Relaxed structures: BaSrHfSnO6

A uniaxial stress strained BaSrHfSnO6 along [110]. Positive strain is tensile. The atoms and the rest of the lattice relaxed, so that the only stress is the imposed one.

BaSrHfSnO6 (F-43m), unstable to distortion according to a learned potential, relaxed in PBEsol (VASP):
{"group": "F-43m", "cell": {"a": 8.212}, "sites": [["Ba", "4c", 0.25, 0.25, 0.25], ["Hf", "4a", 0, 0, 0], ["O", "24f", 0, 0, 0.2498], ["Sn", "4b", 0, 0, 0.5], ["Sr", "4d", 0.25, 0.25, 0.75]]}

BaSrHfSnO6 (F-43m), -0.75% uniaxial strain along [110], relaxed in PBEsol (VASP):
{"group": "Imm2", "cell": {"a": 5.763, "b": 5.822, "c": 8.224}, "sites": [["Ba", "2b", 0, 0.5, 0.7502], ["Hf", "2a", 0, 0, 0], ["O", "2a", 0, 0, 0.2497], ["O", "2a", 0, 0, 0.7503], ["O", "8e", 0.2499, 0.2498, 0], ["Sn", "2a", 0, 0, 0.5], ["Sr", "2b", 0, 0.5, 0.2498]]}

BaSrHfSnO6 (F-43m), +0.75% uniaxial strain along [110], relaxed in PBEsol (VASP):
{"group": "Imm2", "cell": {"a": 5.793, "b": 5.851, "c": 8.201}, "sites": [["Ba", "2b", 0, 0.5, 0.7502], ["Hf", "2a", 0, 0, 0], ["O", "2a", 0, 0, 0.2498], ["O", "2a", 0, 0, 0.7501], ["O", "8e", 0.2498, 0.2497, 0], ["Sn", "2a", 0, 0, 0.5], ["Sr", "2b", 0, 0.5, 0.2499]]}

BaSrHfSnO6 (F-43m), +1.5% uniaxial strain along [110], relaxed in PBEsol (VASP):
{"group": "Imm2", "cell": {"a": 5.779, "b": 5.894, "c": 8.19}, "sites": [["Ba", "2b", 0, 0.5, 0.2496], ["Hf", "2a", 0, 0, 0], ["O", "2a", 0, 0, 0.25], ["O", "2a", 0, 0, 0.7501], ["O", "8e", 0.2497, 0.2495, 0.0001], ["Sn", "2a", 0, 0, 0.5], ["Sr", "2b", 0, 0.5, 0.7502]]}

BaSrHfSnO6 (F-43m), +1.5% uniaxial strain along [110], relaxed in PBE (ABINIT):
{"group": "Imm2", "cell": {"a": 5.845, "b": 5.959, "c": 8.277}, "sites": [["Ba", "2b", 0, 0.5, 0.2496], ["Hf", "2a", 0, 0, 0], ["O", "2a", 0, 0, 0.2501], ["O", "2a", 0, 0, 0.7499], ["O", "8e", 0.2499, 0.2497, 0], ["Sn", "2a", 0, 0, 0.5], ["Sr", "2b", 0, 0.5, 0.7503]]}

BaSrHfSnO6 (F-43m), +1.5% uniaxial strain along [110], other dimensions held, relaxed in PBEsol (VASP):
{"group": "Imm2", "cell": {"a": 5.807, "b": 5.894, "c": 8.212}, "sites": [["Ba", "2b", 0, 0.5, 0.7503], ["Hf", "2a", 0, 0, 0], ["O", "2a", 0, 0, 0.2499], ["O", "2a", 0, 0, 0.7501], ["O", "8e", 0.2497, 0.2495, 0], ["Sn", "2a", 0, 0, 0.5], ["Sr", "2b", 0, 0.5, 0.2498]]}
